SrGeN2 (P4/nmm)

SrGeN2 was derived from SrTiN2 (P4/nmm) by replacing Ti by Ge.

Method
VASP relaxed the cell in PBE, with PBE PAW potentials (N, Ge_d, Sr_sv), a 520 eV cutoff, Gaussian smearing of 0.1 eV. A copy was also relaxed with the machine-learned potential MACE-MPA-0, revTPSS (VASP) and PBE+D2 (Quantum ESPRESSO).

Computing times, on virtual CPUs of a shared server
Method | k-points | One run
PBE (VASP) | 9×9×5 | not given
PBE+D2 (Quantum ESPRESSO) | 9×9×5 | 2.1 min on 2 CPUs
revTPSS (VASP) | 9×9×5 | not given
MACE-MPA-0 | n/a | under 1 s on 1 CPU
One run is the wall time to compute the 8-atom cell from scratch, at fixed geometry with those k-points, plus any analysis of its bands, orbitals and charges, which differs between methods.

A machine-learned potential finds that this structure, once disturbed, distorts and gains at least 160 meV per atom. The density of states is a broadened average over interpolated bands, and can be 20% or more from the value at the Fermi level itself. The orbitals' densities at the program's own Fermi level add up to more than the PBE density of states. Two such values in three are over 10% too low, and some by half.

Structure
The crystal is tetragonal (P4/nmm). Its primitive cell in fractional coordinates:
a, b, c = 3.826, 3.826, 7.874 Å; α, β, γ = 90°, 90°, 90°
N 0 0.5 0.8335
N 0.5 0 0.1665
N 0 0 0.5
N 0.5 0.5 0.5
Ge 0.5 0 0.3982
Ge 0 0.5 0.6018
Sr 0 0.5 0.1558
Sr 0.5 0 0.8442

Stability
At 0 K, PBE finds almost no stiffness against one strain.

Properties
Property | Method and value
Formation energy (eV/atom) | PBE gives −0.360, MACE-MPA-0 gives −0.423, PBE+D2 gives −0.557
Volume per atom (Å³) | PBE gives 14.40, MACE-MPA-0 gives 14.32, revTPSS gives 14.00, PBE+D2 gives 14.05
Density of states at E_F (states/eV per atom) | PBE gives 0.16, revTPSS gives 0.16, PBE+D2 gives 0.15
Highest phonon at Γ (cm⁻¹) | PBE gives 712, MACE-MPA-0 gives 669

It has no band gap in PBE, and the states at the Fermi level are mainly N p.